Computed properties of BaY2O2 (I4/mmm)

The starting structure is a calculated one from the Alexandria database (agm002938420).

How was it computed?
r2SCAN: meta-GGA DFT (our DFT code), gave the structure
HSE06: hybrid DFT (our DFT code), relaxed for itself

Computing times, on virtual CPUs of a shared AMD EPYC server
Method | k-points | One run
r2SCAN (our DFT code) | 9×9×9 | 35 s on 1 CPU
r2SCAN (VASP) | 9×9×9 | not given
LAK (VASP) | 9×9×9 | not given
r2SCAN-L (VASP) | 9×9×9 | not given
HISS (our DFT code) | 7×7×7 | 33 s on 4 CPUs
HSE06 (our DFT code) | 7×7×7 | 32 s on 4 CPUs
One run is the wall time to compute the 5-atom cell from scratch, at fixed geometry with those k-points, plus any analysis of its bands, orbitals and charges, which differs between methods.

The plasma energy is the unscreened one, from the bands' slopes on the Fermi surface, which was sampled on a fine grid of its own, and not on the k-mesh. It is not the plasmon's energy, which is shifted by transitions between bands. Among metals that have been measured, Drude fits to optical data mostly come within 10% of such values for simple and noble metals. They are up to about 40% lower for transition metals and their compounds, and lower still for strongly correlated ones. The mean over directions is a root mean square, and can be far from the value in any one direction: here the values in the basal plane and along c differ by a factor of up to 1.6. The product ρλ of resistivity and mean free path follows from the Fermi surface alone, which was sampled on a fine grid of its own, and not on the k-mesh. It assumes one mean free path λ for all electrons, and gives neither ρ nor λ by itself. The smaller it is, the less resistivity a thin film's or wire's surfaces add. As a guide to real films it is rough: among metals that have been measured, fits to resistivity against thickness match it for some, and are larger for most, at times tenfold. The mean over directions is a harmonic one, and can be far from the value in any one direction: here the values in the basal plane and along c differ by a factor of up to 2.3. HSE06 tends to make a metal's bands too wide and its moments too large, so a GGA is often nearer to measurement.

Where are the atoms?
data_BaY2O2
_symmetry_space_group_name_H-M 'I4/mmm'
_symmetry_Int_Tables_number 139
_cell_length_a 3.979
_cell_length_b 3.979
_cell_length_c 18.408
_cell_angle_alpha 90
_cell_angle_beta 90
_cell_angle_gamma 90
loop_
_atom_site_label
_atom_site_fract_x
_atom_site_fract_y
_atom_site_fract_z
O1 0 0.5 0.25
Y1 0 0 0.3057
Ba1 0 0 0

What does the calculation predict?
Formation energy (eV/atom): r2SCAN gives −2.519, HSE06 gives −2.431
Volume per atom (Å³): r2SCAN gives 29.15, HSE06 gives 29.04
Drude plasma energy (mean over directions), in eV: r2SCAN gives 1.90
Resistivity times mean free path, ρλ (mean over directions), in 10⁻¹⁶ Ω m²: r2SCAN gives 39.4

It has no band gap in r2SCAN. It has none in HISS or HSE06 either. LDA in the program Quantum ESPRESSO disagrees on the volume per atom, giving 26.94 Å³.

What is known of its stability?
At 0 K, r2SCAN finds no imaginary vibration at the zone centre, though PBEsol in our DFT code finds an imaginary vibration in a supercell of 320 atoms, which may only come from too few k-points.